Relaxed structures: Hf2GeN

In Hf2GeN, every Ge atom was replaced by Si, Ti, Sn or Pb. Each began in the structure of Hf2GeN, and the atoms and the lattice relaxed within its symmetry.

Hf2GeN (P63/mmc), relaxed in LDA (VASP):
{"group": "P6_3/mmc", "cell": {"a": 3.181, "c": 13.291}, "sites": [["Ge", "2c", "1/3", "2/3", 0.25], ["Hf", "4f", "1/3", "2/3", 0.5928], ["N", "2a", 0, 0, 0]]}

Hf2GeN (P63/mmc), relaxed in r2SCAN+SOC (our DFT code):
{"group": "P6_3/mmc", "cell": {"a": 3.24, "c": 13.336}, "sites": [["Ge", "2c", "1/3", "2/3", 0.25], ["Hf", "4f", "1/3", "2/3", 0.5936], ["N", "2a", 0, 0, 0]]}

Hf2GeN (P63/mmc), relaxed in HSE12s (our DFT code):
{"group": "P6_3/mmc", "cell": {"a": 3.236, "c": 13.372}, "sites": [["Ge", "2c", "1/3", "2/3", 0.25], ["Hf", "4f", "1/3", "2/3", 0.5931], ["N", "2a", 0, 0, 0]]}

Hf2SiN (P63/mmc), relaxed in r2SCAN (our DFT code):
{"group": "P6_3/mmc", "cell": {"a": 3.201, "c": 13.292}, "sites": [["Hf", "4f", "1/3", "2/3", 0.5964], ["N", "2a", 0, 0, 0], ["Si", "2c", "1/3", "2/3", 0.25]]}

Hf2SiN (P63/mmc), relaxed in PBEsol (our DFT code):
{"group": "P6_3/mmc", "cell": {"a": 3.176, "c": 13.282}, "sites": [["Hf", "4f", "1/3", "2/3", 0.5958], ["N", "2a", 0, 0, 0], ["Si", "2c", "1/3", "2/3", 0.25]]}

Hf2SiN (P63/mmc), relaxed in LDA (VASP):
{"group": "P6_3/mmc", "cell": {"a": 3.151, "c": 13.223}, "sites": [["Hf", "4f", "1/3", "2/3", 0.5953], ["N", "2a", 0, 0, 0], ["Si", "2c", "1/3", "2/3", 0.25]]}

Hf2SiN (P63/mmc), relaxed in TM (VASP):
{"group": "P6_3/mmc", "cell": {"a": 3.172, "c": 13.326}, "sites": [["Hf", "4f", "1/3", "2/3", 0.5962], ["N", "2a", 0, 0, 0], ["Si", "2c", "1/3", "2/3", 0.25]]}

Hf2SiN (P63/mmc), relaxed in HSE12s (our DFT code):
{"group": "P6_3/mmc", "cell": {"a": 3.204, "c": 13.261}, "sites": [["Hf", "4f", "1/3", "2/3", 0.596], ["N", "2a", 0, 0, 0], ["Si", "2c", "1/3", "2/3", 0.25]]}

Hf2SiN (P63/mmc), relaxed in HSE06 (our DFT code):
{"group": "P6_3/mmc", "cell": {"a": 3.205, "c": 13.264}, "sites": [["Hf", "4f", "1/3", "2/3", 0.5962], ["N", "2a", 0, 0, 0], ["Si", "2c", "1/3", "2/3", 0.25]]}

Hf2TiN (P63/mmc), relaxed in r2SCAN (our DFT code):
{"group": "P6_3/mmc", "cell": {"a": 3.156, "c": 14.999}, "sites": [["Hf", "4f", "1/3", "2/3", 0.5883], ["N", "2a", 0, 0, 0], ["Ti", "2c", "1/3", "2/3", 0.25]]}

Hf2TiN (P63/mmc), relaxed in PBEsol (our DFT code):
{"group": "P6_3/mmc", "cell": {"a": 3.133, "c": 14.886}, "sites": [["Hf", "4f", "1/3", "2/3", 0.588], ["N", "2a", 0, 0, 0], ["Ti", "2c", "1/3", "2/3", 0.25]]}

Hf2TiN (P63/mmc), relaxed in LDA (VASP):
{"group": "P6_3/mmc", "cell": {"a": 3.103, "c": 14.743}, "sites": [["Hf", "4f", "1/3", "2/3", 0.5881], ["N", "2a", 0, 0, 0], ["Ti", "2c", "1/3", "2/3", 0.25]]}

Hf2TiN (P63/mmc), relaxed in TM (VASP):
{"group": "P6_3/mmc", "cell": {"a": 3.14, "c": 14.952}, "sites": [["Hf", "4f", "1/3", "2/3", 0.588], ["N", "2a", 0, 0, 0], ["Ti", "2c", "1/3", "2/3", 0.25]]}

Hf2TiN (P63/mmc), relaxed in HSE12s (our DFT code):
{"group": "P6_3/mmc", "cell": {"a": 3.157, "c": 14.981}, "sites": [["Hf", "4f", "1/3", "2/3", 0.5881], ["N", "2a", 0, 0, 0], ["Ti", "2c", "1/3", "2/3", 0.25]]}

Hf2TiN (P63/mmc), relaxed in HSE06 (our DFT code):
{"group": "P6_3/mmc", "cell": {"a": 3.158, "c": 14.977}, "sites": [["Hf", "4f", "1/3", "2/3", 0.5883], ["N", "2a", 0, 0, 0], ["Ti", "2c", "1/3", "2/3", 0.25]]}

Hf2SnN (P63/mmc), relaxed in TM (VASP):
{"group": "P6_3/mmc", "cell": {"a": 3.226, "c": 14.487}, "sites": [["Hf", "4f", "1/3", "2/3", 0.5862], ["N", "2a", 0, 0, 0], ["Sn", "2c", "1/3", "2/3", 0.25]]}

Hf2PbN (P63/mmc), relaxed in PBEsol (our DFT code):
{"group": "P6_3/mmc", "cell": {"a": 3.27, "c": 14.596}, "sites": [["Hf", "4f", "1/3", "2/3", 0.5831], ["N", "2a", 0, 0, 0], ["Pb", "2c", "1/3", "2/3", 0.25]]}

Hf2PbN (P63/mmc), relaxed in LDA (VASP):
{"group": "P6_3/mmc", "cell": {"a": 3.245, "c": 14.443}, "sites": [["Hf", "4f", "1/3", "2/3", 0.5831], ["N", "2a", 0, 0, 0], ["Pb", "2c", "1/3", "2/3", 0.25]]}

Hf2PbN (P63/mmc), relaxed in TM (VASP):
{"group": "P6_3/mmc", "cell": {"a": 3.268, "c": 14.653}, "sites": [["Hf", "4f", "1/3", "2/3", 0.5833], ["N", "2a", 0, 0, 0], ["Pb", "2c", "1/3", "2/3", 0.25]]}

Hf2PbN (P63/mmc), relaxed in r2SCAN+SOC (our DFT code):
{"group": "P6_3/mmc", "cell": {"a": 3.299, "c": 14.564}, "sites": [["Hf", "4f", "1/3", "2/3", 0.5832], ["N", "2a", 0, 0, 0], ["Pb", "2c", "1/3", "2/3", 0.25]]}

Hf2PbN (P63/mmc), relaxed in HSE12s (our DFT code):
{"group": "P6_3/mmc", "cell": {"a": 3.288, "c": 14.704}, "sites": [["Hf", "4f", "1/3", "2/3", 0.5826], ["N", "2a", 0, 0, 0], ["Pb", "2c", "1/3", "2/3", 0.25]]}

Hf2PbN (P63/mmc), relaxed in HSE06 (our DFT code):
{"group": "P6_3/mmc", "cell": {"a": 3.287, "c": 14.719}, "sites": [["Hf", "4f", "1/3", "2/3", 0.5827], ["N", "2a", 0, 0, 0], ["Pb", "2c", "1/3", "2/3", 0.25]]}

Hf2SnN (P63/mmc), held on the lattice of Hf2GeN, relaxed in r2SCAN (our DFT code):
{"group": "P6_3/mmc", "cell": {"a": 3.241, "c": 13.347}, "sites": [["Hf", "4f", "1/3", "2/3", 0.5873], ["N", "2a", 0, 0, 0], ["Sn", "2c", "1/3", "2/3", 0.25]]}

Hf2SnN (P63/mmc), held on the lattice of Hf2GeN, relaxed in PBEsol (our DFT code):
{"group": "P6_3/mmc", "cell": {"a": 3.206, "c": 13.399}, "sites": [["Hf", "4f", "1/3", "2/3", 0.5873], ["N", "2a", 0, 0, 0], ["Sn", "2c", "1/3", "2/3", 0.25]]}

Hf2SnN (P63/mmc), held on the lattice of Hf2GeN, relaxed in LDA (VASP):
{"group": "P6_3/mmc", "cell": {"a": 3.181, "c": 13.291}, "sites": [["Hf", "4f", "1/3", "2/3", 0.5872], ["N", "2a", 0, 0, 0], ["Sn", "2c", "1/3", "2/3", 0.25]]}

Hf2SnN (P63/mmc), held on the lattice of Hf2GeN, relaxed in TM (VASP):
{"group": "P6_3/mmc", "cell": {"a": 3.208, "c": 13.397}, "sites": [["Hf", "4f", "1/3", "2/3", 0.5874], ["N", "2a", 0, 0, 0], ["Sn", "2c", "1/3", "2/3", 0.25]]}

Hf2SnN (P63/mmc), held on the lattice of Hf2GeN, relaxed in HSE12s (our DFT code):
{"group": "P6_3/mmc", "cell": {"a": 3.236, "c": 13.371}, "sites": [["Hf", "4f", "1/3", "2/3", 0.5874], ["N", "2a", 0, 0, 0], ["Sn", "2c", "1/3", "2/3", 0.25]]}

Hf2SnN (P63/mmc), held on the lattice of Hf2GeN, relaxed in HSE06 (our DFT code):
{"group": "P6_3/mmc", "cell": {"a": 3.238, "c": 13.37}, "sites": [["Hf", "4f", "1/3", "2/3", 0.5875], ["N", "2a", 0, 0, 0], ["Sn", "2c", "1/3", "2/3", 0.25]]}
